Trigonal IrNi3Se8 from first principles

The starting structure is a calculated one from the Alexandria database (agm006022841).

r2SCAN+D3(BJ): meta-GGA DFT (our DFT code), gave the structure
HSE06+D3(BJ): hybrid DFT (our DFT code), at the r2SCAN+D3(BJ) geometry
rVV10: plane-wave DFT (our DFT code), relaxed for itself

Computing times, on virtual CPUs of a shared AMD EPYC server
Method | k-points | One run
r2SCAN+D3(BJ) (our DFT code) | 5×5×6 | 77 s on 1 CPU
r2SCAN+D3(BJ) (VASP) | 5×5×6 | not given
rVV10 (our DFT code) | 5×5×6 | 49 s on 1 CPU
MS-PBEl (VASP) | 5×5×6 | not given
r2SCAN+rVV10 (our DFT code) | 5×5×6 | 44 s on 1 CPU
HSE06+D3(BJ) (our DFT code) | 5×5×6 | 53 s on 8 CPUs
PBEsol+DMFT (w2dynamics) | 8×6×6 | not given
One run is the wall time to compute the 12-atom cell from scratch, at fixed geometry with those k-points, plus any analysis of its bands, orbitals and charges, which differs between methods. DMFT's k-points and times are for primitive cells, which can have fewer atoms, and one run covers its bands and all the iterations of its loop.

The properties listed below are for a state with no moment on Ni. HSE06+D3(BJ) tends to make a metal's bands too wide and its moments too large, so a GGA is often nearer to measurement. The density of states is a broadened average over interpolated bands, and can be 20% or more from the value at the Fermi level itself.

The crystal is trigonal (P-3m1). Its primitive cell in POSCAR format:
IrNi3Se8
1.0
7.1734 0 0
-3.5867 6.2123 0
0 0 4.9799
Ni Se Ir
3 8 1
Direct
0.5 0 0
0 0.5 0
0.5 0.5 0
0.3333 0.6667 0.2306
0.6667 0.3333 0.7694
0.1702 0.8298 0.7481
0.8298 0.1702 0.2519
0.1702 0.3403 0.7481
0.8298 0.6597 0.2519
0.6597 0.8298 0.7481
0.3403 0.1702 0.2519
0 0 0

At 0 K, rVV10 finds no imaginary vibration at the zone centre.

Formation energy (eV/atom): r2SCAN+D3(BJ) gives −0.347, rVV10 gives −0.258
Volume per atom (Å³): r2SCAN+D3(BJ) gives 18.49, rVV10 gives 19.61
Bulk modulus (GPa): rVV10 gives 60
Density of states within 0.4 eV of E_F (states/eV per atom): r2SCAN+D3(BJ) gives 0.39, HSE06+D3(BJ) gives 0.24, rVV10 gives 0.49
Shear modulus (GPa): rVV10 gives 25
Highest phonon at Γ (cm⁻¹): rVV10 gives 251

It has no band gap in r2SCAN+D3(BJ), and the states at the Fermi level are mainly Se p and Ni d. It has none in HSE06+D3(BJ) either. Dynamical mean-field theory (PBEsol+DMFT in w2dynamics; U = 8.5 eV and J = 0.93 eV on Ni d; a static U of 3 eV on Se p) describes the paramagnet at 600 K. Such results depend on U and J, and some true Mott insulators stay metals. The paramagnet is a Fermi liquid. It has a mass enhancement of 1.1 and no large unscreened d moment.